Relaxed structures: AuCrO2

One point defect at a time was put into AuCrO2: O vacancy; Cr vacancy; Cr-on-Au antisite. The perfect cell has 28 atoms. Its lattice was held, and the atoms relaxed.

A neutral O vacancy in AuCrO2 (R-3m), 28-atom cell, spin-polarized, relaxed in PBE (VASP):
{"group": "R3", "cell": {"a": 8.039, "c": 18.483}, "sites": [["Au", "3a", 0, 0, 0.3375], ["Au", "9b", 0.0497, 0.2427, 0.9509], ["Au", "9b", 0.1441, 0.7161, 0.2834], ["Cr", "3a", 0, 0, 0.7846], ["Cr", "9b", 0.0493, 0.2411, 0.4496], ["Cr", "9b", 0.1455, 0.7122, 0.7846], ["O", "3a", 0, 0, 0.1689], ["O", "9b", 0.0454, 0.2361, 0.0639], ["O", "9b", 0.0487, 0.2405, 0.8378], ["O", "9b", 0.1447, 0.7119, 0.3977], ["O", "9b", 0.1468, 0.7147, 0.1685]]}

A neutral Cr vacancy in AuCrO2 (R-3m), 28-atom cell, spin-polarized, relaxed in PBE (VASP):
{"group": "R-3", "cell": {"a": 8.039, "c": 18.483}, "sites": [["Au", "3a", 0, 0, 0], ["Au", "18f", 0.0471, 0.2419, 0.6656], ["Cr", "18f", 0.0527, 0.2448, 0.1667], ["O", "6c", 0, 0, 0.1156], ["O", "18f", 0.0454, 0.2364, 0.7792], ["O", "18f", 0.0549, 0.2735, 0.5546]]}

A neutral Cr-on-Au antisite in AuCrO2 (R-3m), 28-atom cell, spin-polarized, relaxed in PBE (VASP):
{"group": "R-3", "cell": {"a": 8.039, "c": 18.483}, "sites": [["Au", "18f", 0.0506, 0.2424, 0.6668], ["Cr", "3a", 0, 0, 0], ["Cr", "3b", 0, 0, 0.5], ["Cr", "18f", 0.0477, 0.2369, 0.1657], ["O", "6c", 0, 0, 0.1098], ["O", "18f", 0.0467, 0.238, 0.5532], ["O", "18f", 0.0476, 0.2371, 0.7805]]}
